Computed properties of CoNiCl6 (R-3m)

This crystal was derived from MnNiCl6 (P-31m) by replacing Mn by Co, then rearranging the Co and Ni atoms into a pattern of space group R-3m.

We optimised the atoms and lattice with plane-wave rev-vdW-DF2 in VASP, keeping the symmetry. We then ran r2SCAN+rVV10 (VASP) on the result.

Computing times, on virtual CPUs of a shared Intel Xeon server
Method | k-points | One run
rev-vdW-DF2 (VASP) | 4×4×4 | 5.9 min on 16 CPUs
r2SCAN+rVV10 (VASP) | 4×4×4 | 86 min on 16 CPUs
One run is the wall time to compute the 24-atom cell from scratch, at fixed geometry with those k-points, plus any analysis of its bands, orbitals and charges, which differs between methods.

rev-vdW-DF2 often misses the gap of magnetic compounds like this one. The density of states is a broadened average over interpolated bands, and can be 20% or more from the value at the Fermi level itself. The spins were started parallel, and another order may lie lower. A review of the runs doubts the density of states, as the average over energy may be far from the value at the Fermi level itself, and can even change the other way.

data_CoNiCl6
_symmetry_space_group_name_H-M 'R-3m'
_symmetry_Int_Tables_number 166
_cell_length_a 10.187
_cell_length_b 10.187
_cell_length_c 16.894
_cell_angle_alpha 90
_cell_angle_beta 90
_cell_angle_gamma 120
loop_
_atom_site_label
_atom_site_fract_x
_atom_site_fract_y
_atom_site_fract_z
Cl1 0.0989 0.1978 0.4174
Cl2 0.2002 0.1001 0.2536
Cl3 0.1023 0.2046 0.0847
Co1 0 0 0.3338
Ni1 0 0 0
Co2 0 0 0.5
Ni2 0 0 0.1659

Formation energy (eV/atom): rev-vdW-DF2 gives −0.695
Spin moment per atom (μB): rev-vdW-DF2 gives 0.12, r2SCAN+rVV10 gives 0.12
Volume per atom (Å³): rev-vdW-DF2 gives 21.09
Density of states within 0.4 eV of E_F (states/eV per atom): rev-vdW-DF2 gives 0.55, r2SCAN+rVV10 gives 0.45

It has no band gap in rev-vdW-DF2, and the states at the Fermi level are mainly Cl p and Ni d. Local-orbital LDA in the program SIESTA disagrees on the density of states within 0.4 eV of E_F, giving 0.70 states/eV per atom. The hybrid HSE06 in the program VASP has no result, as it failed a test of convergence. PBEsol+DMFT in the program w2dynamics has no result, as it moved more charge than its fixed density allows.